Relaxed structures: HfZrTi2N2

One point defect at a time was put into HfZrTi2N2: Zr vacancy; Hf vacancy; Ti interstitial. The perfect cell has 24 atoms. Its lattice was held, and the atoms relaxed.

HfZrTi2N2 (Cmmm), relaxed in r2SCAN:
{"group": "Cmmm", "cell": {"a": 7.009, "b": 7.588, "c": 6.317}, "sites": [["Hf", "4j", 0, 0.2086, 0.5], ["N", "2b", 0, 0.5, 0], ["N", "2c", 0, 0.5, 0.5], ["N", "4k", 0, 0, 0.2552], ["Ti", "8o", 0.1984, 0.5, 0.2511], ["Zr", "4i", 0, 0.2077, 0]]}

A neutral Zr vacancy in HfZrTi2N2 (Cmmm), 24-atom cell, relaxed in r2SCAN:
{"group": "Imm2", "cell": {"a": 7.009, "b": 12.633, "c": 7.588}, "sites": [["Hf", "4d", 0, 0.2482, 0.2016], ["Hf", "4d", 0, 0.2538, 0.7855], ["N", "2a", 0, 0, 0.497], ["N", "2b", 0, 0.5, 0.5084], ["N", "4d", 0, 0.131, 0.9945], ["N", "4d", 0, 0.2466, 0.492], ["N", "4d", 0, 0.3717, 0.0056], ["Ti", "8e", 0.1975, 0.1196, 0.5031], ["Ti", "8e", 0.2005, 0.3728, 0.5007], ["Zr", "2a", 0, 0, 0.8046], ["Zr", "2b", 0, 0.5, 0.2118], ["Zr", "2b", 0, 0.5, 0.7973]]}

A neutral Zr vacancy in HfZrTi2N2 (Cmmm), 24-atom cell, relaxed in PBEsol:
{"group": "Imm2", "cell": {"a": 6.951, "b": 12.543, "c": 7.543}, "sites": [["Hf", "4d", 0, 0.2478, 0.7973], ["Hf", "4d", 0, 0.2538, 0.2136], ["N", "2a", 0, 0, 0.5033], ["N", "2b", 0, 0.5, 0.4929], ["N", "4d", 0, 0.1299, 0.005], ["N", "4d", 0, 0.2476, 0.5065], ["N", "4d", 0, 0.3723, 0.995], ["Ti", "8e", 0.1976, 0.1204, 0.4976], ["Ti", "8e", 0.2012, 0.3731, 0.4992], ["Zr", "2a", 0, 0, 0.197], ["Zr", "2b", 0, 0.5, 0.2037], ["Zr", "2b", 0, 0.5, 0.7886]]}

A neutral Hf vacancy in HfZrTi2N2 (Cmmm), 24-atom cell, relaxed in r2SCAN:
{"group": "Imm2", "cell": {"a": 7.009, "b": 12.633, "c": 7.588}, "sites": [["Hf", "2a", 0, 0, 0.8048], ["Hf", "2b", 0, 0.5, 0.2128], ["Hf", "2b", 0, 0.5, 0.7968], ["N", "2a", 0, 0, 0.5015], ["N", "2b", 0, 0.5, 0.5089], ["N", "4d", 0, 0.1268, 0.9924], ["N", "4d", 0, 0.2464, 0.4919], ["N", "4d", 0, 0.3765, 0.0063], ["Ti", "8e", 0.1979, 0.1192, 0.5038], ["Ti", "8e", 0.2005, 0.3737, 0.4992], ["Zr", "4d", 0, 0.2475, 0.2007], ["Zr", "4d", 0, 0.2544, 0.7862]]}

A neutral Hf vacancy in HfZrTi2N2 (Cmmm), 24-atom cell, relaxed in PBEsol:
{"group": "Imm2", "cell": {"a": 6.951, "b": 12.543, "c": 7.543}, "sites": [["Hf", "2a", 0, 0, 0.1971], ["Hf", "2b", 0, 0.5, 0.2041], ["Hf", "2b", 0, 0.5, 0.7877], ["N", "2a", 0, 0, 0.4999], ["N", "2b", 0, 0.5, 0.4923], ["N", "4d", 0, 0.1262, 0.0069], ["N", "4d", 0, 0.2475, 0.5066], ["N", "4d", 0, 0.3764, 0.9944], ["Ti", "8e", 0.1979, 0.12, 0.497], ["Ti", "8e", 0.2012, 0.374, 0.5004], ["Zr", "4d", 0, 0.2472, 0.7983], ["Zr", "4d", 0, 0.2544, 0.2128]]}

A neutral Ti interstitial in HfZrTi2N2 (Cmmm), 24-atom cell, relaxed in r2SCAN:
25
Lattice="0 7.0089 0 -7.5883 0 0 3.7942 -3.5044 6.3166" pbc="T T T"
Zr -1.493 0.006 0
Zr -2.208 3.491 0.025
Zr -5.299 3.752 0.034
Zr -5.93 6.606 0.086
Ti -3.883 1.403 1.483
N -0.033 -0.084 1.645
Ti 0.05 2.063 1.6
N -3.766 3.517 1.631
Ti -0.075 4.847 1.595
Ti -3.688 5.617 1.589
N -3.843 0.119 3.065
Hf 1.523 0.054 3.135
Hf -5.366 3.482 3.138
Hf -1.628 -0.031 3.213
Hf -2.169 3.453 3.164
N 0.037 3.495 3.175
Ti -4.262 -1.277 4.477
N 0.029 0.014 4.721
Ti 0.123 2.101 4.708
N -3.764 3.529 4.714
Ti 0.09 -2.149 4.77
Ti -3.867 1.386 4.774
Ti -2.476 -1.853 5.442
N -3.77 -0.118 6.277
N 0.094 3.46 6.308

A neutral Ti interstitial in HfZrTi2N2 (Cmmm), 24-atom cell, relaxed in PBEsol:
25
Lattice="0 6.9507 0 -7.5432 0 0 3.7716 -3.4753 6.2713" pbc="T T T"
Zr -2.19 3.465 0.026
Zr -5.256 3.739 0.052
Zr -5.905 6.556 0.08
Ti -3.858 1.396 1.476
N -0.032 -0.08 1.62
Ti 0.049 2.043 1.587
N -3.736 3.486 1.619
Ti -0.077 4.807 1.59
Ti -3.658 5.571 1.578
N -3.828 0.104 3.042
Hf 1.509 0.055 3.109
Hf -5.333 3.436 3.121
Hf -2.163 3.422 3.148
N 0.033 3.462 3.149
Hf -1.616 -0.03 3.186
Ti -4.254 -1.299 4.439
Ti 0.096 -2.126 4.727
N 0.026 0.009 4.696
Ti -3.829 1.368 4.73
Ti 0.114 2.081 4.673
N -3.738 3.497 4.688
Ti -2.45 -1.795 5.405
N -3.739 -0.113 6.231
Zr 2.28 -3.467 6.27
N 0.084 3.432 6.263
